Crystal record: FeMn3Zn4 (P4/mmm)

This crystal was derived from ReMn3Zn4 (P4/mmm; itself made from MnZn by substitution) by replacing Re by Cr, then replacing Cr by Fe.

How was it computed?
Quantum ESPRESSO relaxed the cell in PBEsol, with GBRV 1.5 ultrasoft PBEsol pseudopotentials, cutoffs of 50 Ry for the orbitals and 400 Ry for the density, and Gaussian smearing of 0.1 eV. That geometry also served for r2SCAN (VASP). A copy was also relaxed with the machine-learned potential PET-OMat-S.

Computing times, on virtual CPUs of a shared server
Method | k-points | One run
PBEsol (Quantum ESPRESSO) | 6×6×12 | 2.8 min on 16 CPUs
r2SCAN (VASP) | 6×6×12 | not given
PET-OMat-S | n/a | under 1 s on 1 CPU
One run is the wall time to compute the 8-atom cell from scratch, at fixed geometry with those k-points, plus any analysis of its bands, orbitals and charges, which differs between methods.

The cell's proportions changed by 36% as it relaxed. The density of states is a broadened average over interpolated bands, and can be 20% or more from the value at the Fermi level itself. The formation energy's elemental references include antiferromagnetic fcc Mn. The spins were started parallel, and another order may lie lower.

What does the calculation predict?
Property | PBEsol | PET-OMat-S | r2SCAN
Formation energy (eV/atom) | 0.056 | 0.010 | n/a
Spin moment per atom (μB) | 1.33 | n/a | 1.53
Volume per atom (Å³) | 12.49 | 13.32 | n/a
Bulk modulus (GPa) | n/a | 101 | n/a
Density of states at E_F (states/eV per atom) | 0.63 | n/a | 0.57

It has no band gap in PBEsol, and the states at the Fermi level are mainly Mn d.

What is known of its stability?
At 0 K, PET-OMat-S finds no imaginary vibration in a supercell of 64 atoms. In PBEsol it is unstable against its elements.

Where are the atoms?
The crystal is tetragonal (P4/mmm). Its primitive cell in POSCAR format:
FeMn3Zn4
1.0
5.2823 0 0
0 5.2823 0
0 0 3.5817
Mn Zn Fe
3 4 1
Direct
0 0.5 0
0 0 0
0.5 0 0
0.2515 0.7485 0.5
0.2515 0.2515 0.5
0.7485 0.7485 0.5
0.7485 0.2515 0.5
0.5 0.5 0